Relaxed structures: NbCo2Al

One point defect at a time was put into NbCo2Al: Al vacancy; Co-on-Nb antisite; H interstitial. The perfect cell has 32 atoms. Its lattice was held, and the atoms relaxed.

A neutral Al vacancy in NbCo2Al (Fm-3m), 32-atom cell, spin-polarized, relaxed in r2SCAN:
{"group": "Fm-3m", "cell": {"a": 11.87}, "sites": [["Al", "4a", 0, 0, 0], ["Al", "24d", 0, 0.25, 0.25], ["Co", "32f", 0.1241, 0.1241, 0.1241], ["Co", "32f", 0.1257, 0.1257, 0.3743], ["Nb", "8c", 0.25, 0.25, 0.25], ["Nb", "24e", 0, 0, 0.254]]}

A neutral Al vacancy in NbCo2Al (Fm-3m), 32-atom cell, spin-polarized, relaxed in PBEsol:
{"group": "Fm-3m", "cell": {"a": 11.79}, "sites": [["Al", "4a", 0, 0, 0], ["Al", "24d", 0, 0.25, 0.25], ["Co", "32f", 0.124, 0.124, 0.124], ["Co", "32f", 0.1252, 0.1252, 0.3748], ["Nb", "8c", 0.25, 0.25, 0.25], ["Nb", "24e", 0, 0, 0.2542]]}

A neutral Co-on-Nb antisite in NbCo2Al (Fm-3m), 32-atom cell, spin-polarized, relaxed in r2SCAN:
{"group": "Fm-3m", "cell": {"a": 11.87}, "sites": [["Al", "8c", 0.25, 0.25, 0.25], ["Al", "24e", 0, 0, 0.2502], ["Co", "4a", 0, 0, 0], ["Co", "32f", 0.1218, 0.1218, 0.1218], ["Co", "32f", 0.1249, 0.1249, 0.3751], ["Nb", "4b", 0, 0, 0.5], ["Nb", "24d", 0, 0.25, 0.25]]}

A neutral Co-on-Nb antisite in NbCo2Al (Fm-3m), 32-atom cell, spin-polarized, relaxed in PBEsol:
{"group": "Fm-3m", "cell": {"a": 11.79}, "sites": [["Al", "8c", 0.25, 0.25, 0.25], ["Al", "24e", 0, 0, 0.2462], ["Co", "4a", 0, 0, 0], ["Co", "32f", 0.1239, 0.1239, 0.1239], ["Co", "32f", 0.1245, 0.1245, 0.3755], ["Nb", "4b", 0, 0, 0.5], ["Nb", "24d", 0, 0.25, 0.25]]}

A neutral H interstitial in NbCo2Al (Fm-3m), 32-atom cell, spin-polarized, relaxed in r2SCAN:
{"group": "Immm", "cell": {"a": 8.393, "b": 8.393, "c": 11.87}, "sites": [["Al", "4e", 0.2489, 0.5, 0.5], ["Al", "4f", 0.244, 0, 0.5], ["Al", "8l", 0, 0.2493, 0.251], ["Co", "4i", 0, 0, 0.1233], ["Co", "4i", 0, 0, 0.3745], ["Co", "4j", 0, 0.5, 0.1344], ["Co", "4j", 0, 0.5, 0.3752], ["Co", "16o", 0.2493, 0.2515, 0.1248], ["H", "2d", 0, 0.5, 0], ["Nb", "4g", 0, 0.2468, 0], ["Nb", "4h", 0, 0.2506, 0.5], ["Nb", "8m", 0.2489, 0, 0.2487]]}

A neutral H interstitial in NbCo2Al (Fm-3m), 32-atom cell, spin-polarized, relaxed in PBEsol:
{"group": "Immm", "cell": {"a": 8.337, "b": 8.337, "c": 11.79}, "sites": [["Al", "4e", 0.2498, 0, 0], ["Al", "4f", 0.2461, 0, 0.5], ["Al", "8l", 0, 0.249, 0.2511], ["Co", "4i", 0, 0, 0.1233], ["Co", "4i", 0, 0, 0.3744], ["Co", "4j", 0, 0.5, 0.1378], ["Co", "4j", 0, 0.5, 0.3771], ["Co", "16o", 0.2492, 0.2517, 0.1246], ["H", "2d", 0, 0.5, 0], ["Nb", "4g", 0, 0.25, 0], ["Nb", "4h", 0, 0.2504, 0.5], ["Nb", "8m", 0.2497, 0, 0.2483]]}
